Computed properties of SnSiO4 (F-43m)

This crystal was modelled from GeSiO4 (F-43m; itself made from SiO2 by substitution) by replacing Ge by Sn.

Method
We optimised the atoms and lattice with plane-wave PBEsol in VASP, keeping the symmetry. We then ran the hybrid HSE06 (VASP) on the result. For comparison we relaxed it with the machine-learned potential MACE-MPA-0.

Computing times, on virtual CPUs of a shared server
Method | k-points | One run
PBEsol (VASP) | 6×6×6 | 31 s on 1 CPU
r2SCAN (VASP) | 6×6×6 | 3.1 min on 1 CPU
HSE06 (VASP) | 3×3×3 | 3.1 min on 1 CPU
MACE-MPA-0 | n/a | 1 s on 1 CPU
One run is the wall time to compute the 6-atom cell from scratch, at fixed geometry with those k-points, plus any analysis of its bands, orbitals and charges, which differs between methods.

A machine-learned potential finds that this structure, once disturbed, distorts and gains at least 68 meV per atom.

Structure
data_SnSiO4
_symmetry_space_group_name_H-M 'F-43m'
_symmetry_Int_Tables_number 216
_cell_length_a 8.132
_cell_length_b 8.132
_cell_length_c 8.132
_cell_angle_alpha 90
_cell_angle_beta 90
_cell_angle_gamma 90
loop_
_atom_site_label
_atom_site_fract_x
_atom_site_fract_y
_atom_site_fract_z
O1 0.1353 0.1353 0.6353
Si1 0.25 0.25 0.75
Sn1 0 0 0.5

Si has 4 O at 1.62 Å; Sn has 4 O at 1.91 Å.

Properties
Property | Method and value
Band gap (eV) | PBEsol gives 2.95, HSE06 gives 4.87
Formation energy (eV/atom) | PBEsol gives −2.042, MACE-MPA-0 gives −2.126
Volume per atom (Å³) | PBEsol gives 22.41, MACE-MPA-0 gives 22.93
Mean static permittivity | PBEsol gives 4.4
Bulk modulus (GPa) | PBEsol gives 109, MACE-MPA-0 gives 101
Harmonic-mean electron mass (m_e) | PBEsol gives 0.483

In PBEsol the gap is direct; the valence edge is mainly O p; the conduction edge is mainly Sn s and O s.

Stability
At 0 K, PBEsol finds it unstable, with imaginary vibration at the zone centre (down to 118i cm⁻¹).